Relaxed structures: CoNiSi4

Films of CoNiSi4 with (100) faces were cut to different thicknesses. Each has the bulk's composition, and bare surfaces. Indices refer to the conventional cell of the ordered crystal (C2/m). On the cubic axes of the simpler crystal in which Co and Ni aren't told apart, (100) is of the type {111}. The in-plane lattice was held at the bulk's, and all atoms relaxed.

The (100) surface of CoNiSi4 (C2/m), 6.2 Å film, relaxed in PBE (VASP):
12
Lattice="3.7993 0 0 0 6.6003 0 0 0 17.6741" pbc="T T F"
Si 0 2.154 6.595
Si 1.9 5.525 6.627
Ni 1.9 3.295 7.268
Co 0 6.592 7.297
Si 1.9 1.084 8.047
Si 0 4.41 8.066
Si 1.9 3.296 9.627
Si 0 6.571 9.608
Ni 1.9 1.086 10.406
Co 0 4.389 10.377
Si 1.9 5.456 11.048
Si 0 2.227 11.079

The (100) surface of CoNiSi4 (C2/m), 12.4 Å film, relaxed in PBE (VASP):
24
Lattice="3.7993 0 0 0 6.6003 0 0 0 23.8849" pbc="T T F"
Si 0 2.167 6.568
Si 1.9 5.553 6.605
Ni 1.9 3.319 7.234
Co 0 0.016 7.306
Si 1.9 1.116 8.035
Si 0 4.424 8.048
Si 1.9 3.316 9.581
Si 0 6.556 9.593
Ni 1.9 1.101 10.381
Co 0 4.374 10.387
Si 0 2.215 11.175
Si 1.9 5.466 11.175
Si 1.9 1.056 12.71
Si 0 4.405 12.71
Ni 0 2.17 13.504
Co 1.9 5.497 13.497
Si 1.9 3.315 14.292
Si 0 6.555 14.304
Si 1.9 5.447 15.837
Si 0 2.155 15.85
Co 1.9 3.255 16.579
Ni 0 6.552 16.65
Si 1.9 1.104 17.317
Si 0 4.319 17.28

The (100) surface of CoNiSi4 (C2/m), 18.6 Å film, relaxed in PBE (VASP):
36
Lattice="3.7993 0 0 0 6.6003 0 0 0 30.0957" pbc="T T F"
Si 0 2.141 6.592
Si 1.9 5.519 6.625
Ni 1.9 3.285 7.256
Co 0 6.582 7.312
Si 1.9 1.08 8.04
Si 0 4.393 8.055
Si 1.9 3.301 9.594
Si 0 6.539 9.594
Ni 1.9 1.082 10.399
Co 0 4.364 10.402
Si 0 2.204 11.155
Si 1.9 5.452 11.173
Si 1.9 1.062 12.72
Si 0 4.413 12.714
Ni 0 2.182 13.497
Co 1.9 5.499 13.514
Si 1.9 3.313 14.265
Si 0 6.568 14.261
Si 0 2.193 15.835
Si 1.9 5.448 15.83
Co 1.9 3.262 16.582
Ni 0 6.579 16.599
Si 1.9 1.099 17.375
Si 0 4.349 17.381
Si 1.9 3.31 18.923
Si 0 6.557 18.941
Ni 1.9 1.079 19.697
Co 0 4.397 19.694
Si 0 2.222 20.502
Si 1.9 5.461 20.502
Si 0 4.369 22.041
Si 1.9 1.081 22.056
Co 0 2.179 22.784
Ni 1.9 5.477 22.84
Si 0 0.021 23.504
Si 1.9 3.242 23.47
